Crystal record: SrPbBa2Ti4O12 (I4/mmm)

SrPbBa2Ti4O12 was derived from SrCaTi2O6 (P4/mmm; itself made from SrTiO3 by substitution) by replacing Ca by Ba, then replacing 50% of the Sr by Pb in an ordered pattern.

PBEsol: plane-wave DFT (our DFT code), gave the structure
HSE03: hybrid DFT (our DFT code), at the PBEsol geometry
PBE+U: local-orbital DFT (SIESTA; U = 3 eV on Ti 3d), at the PBEsol geometry
MACE-MPA-0: machine-learned potential, relaxed for itself

Computing times, on virtual CPUs of a shared Intel Xeon (Granite Rapids) server
Method | k-points | One run
PBEsol (our DFT code) | 4×4×4 | 24 s on 1 CPU
PBE+U (SIESTA) | 4×4×4 | not given
HSE03 (our DFT code) | 2×2×2 | 1.9 min on 1 CPU
MACE-MPA-0 | n/a | under 1 s on 1 CPU
One run is the wall time to compute the 20-atom cell from scratch, at fixed geometry with those k-points, plus any analysis of its bands, orbitals and charges, which differs between methods.

A machine-learned potential finds that this structure, once disturbed, distorts and gains at least 11 meV per atom. Spin-orbit coupling is left out of the properties listed below, though the crystal holds Pb.

Method | Band gap (eV) | Formation energy (eV/atom) | Volume per atom (Å³)
PBEsol | 1.87 | −3.017 | 12.21
HSE03 | 2.86 | n/a | n/a
PBE+U | 2.25 | n/a | n/a
MACE-MPA-0 | n/a | −3.047 | 12.77

In PBEsol the gap is nearly direct in this ordered cell; the valence edge is mainly O p; the conduction edge is mainly Ti d. mBJ in the program VASP has no result, as it failed a test of convergence.

At 0 K, PBEsol finds it unstable, with imaginary vibration at the zone centre (down to 148i cm⁻¹).

data_SrPbBa2Ti4O12
_symmetry_space_group_name_H-M 'I4/mmm'
_symmetry_Int_Tables_number 139
_cell_length_a 5.571
_cell_length_b 5.571
_cell_length_c 15.739
_cell_angle_alpha 90
_cell_angle_beta 90
_cell_angle_gamma 90
loop_
_atom_site_label
_atom_site_fract_x
_atom_site_fract_y
_atom_site_fract_z
O1 0.2516 0.2516 0.1224
O2 0 0.5 0
O3 0 0.5 0.25
Ba1 0 0 0.2495
Ti1 0 0.5 0.1231
Pb1 0 0 0
Sr1 0 0 0.5

Ti has 6 O at 1.94 to 2.00 Å.